Relaxed structures: RbC8

Films of RbC8 with (10-10) faces were cut to different thicknesses. Each has the bulk's composition, and bare surfaces. The in-plane lattice was held at the bulk's, and all atoms relaxed.

RbC8 (P6/mmm), relaxed in LDA (GPAW):
{"group": "P6/mmm", "cell": {"a": 4.923, "c": 5.435}, "sites": [["C", "2c", "1/3", "2/3", 0], ["C", "6l", 0.1666, 0.3333, 0], ["Rb", "1b", 0, 0, 0.5]]}

The (10-10) surface of RbC8 (P6/mmm), 12.8 Å film, relaxed in LDA (GPAW):
27
Lattice="4.9234 0 0 0 5.435 0 0 0 24.3931" pbc="T T F"
Rb 2.462 2.718 5.421
C 0 0 6.487
C 2.462 0 6.491
C 1.229 0 7.199
C 3.694 0 7.199
C 1.23 0 8.645
C 3.693 0 8.645
C 0 0 9.351
C 2.462 0 9.351
C 0 0 10.774
C 2.462 0 10.774
C 1.233 0 11.485
C 3.69 0 11.485
Rb 0 2.718 12.197
C 1.233 0 12.908
C 3.69 0 12.908
C 0 0 13.619
C 2.462 0 13.619
C 0 0 15.042
C 2.462 0 15.042
C 1.23 0 15.748
C 3.693 0 15.748
C 1.229 0 17.194
C 3.694 0 17.194
C 0 0 17.906
C 2.462 0 17.902
Rb 2.462 2.718 18.972

The (10-10) surface of RbC8 (P6/mmm), 17.1 Å film, relaxed in LDA (GPAW):
36
Lattice="4.9234 0 0 0 5.435 0 0 0 28.6655" pbc="T T F"
Rb 2.462 2.718 5.419
C 0 0 6.485
C 2.462 0 6.489
C 1.23 0 7.196
C 3.694 0 7.196
C 1.231 0 8.643
C 3.693 0 8.643
C 0 0 9.348
C 2.462 0 9.348
C 0 0 10.773
C 2.462 0 10.773
C 1.233 0 11.48
C 3.69 0 11.48
Rb 0 2.718 11.967
C 1.232 0 12.912
C 3.691 0 12.912
C 0 0 13.615
C 2.462 0 13.616
C 0 0 15.049
C 2.462 0 15.05
C 1.23 0 15.754
C 3.694 0 15.754
Rb 2.462 2.718 16.698
C 1.229 0 17.185
C 3.695 0 17.185
C 0 0 17.892
C 2.462 0 17.893
C 0 0 19.318
C 2.462 0 19.318
C 1.231 0 20.023
C 3.692 0 20.023
C 1.232 0 21.47
C 3.691 0 21.47
C 0 0 22.176
C 2.462 0 22.18
Rb 0 2.718 23.246
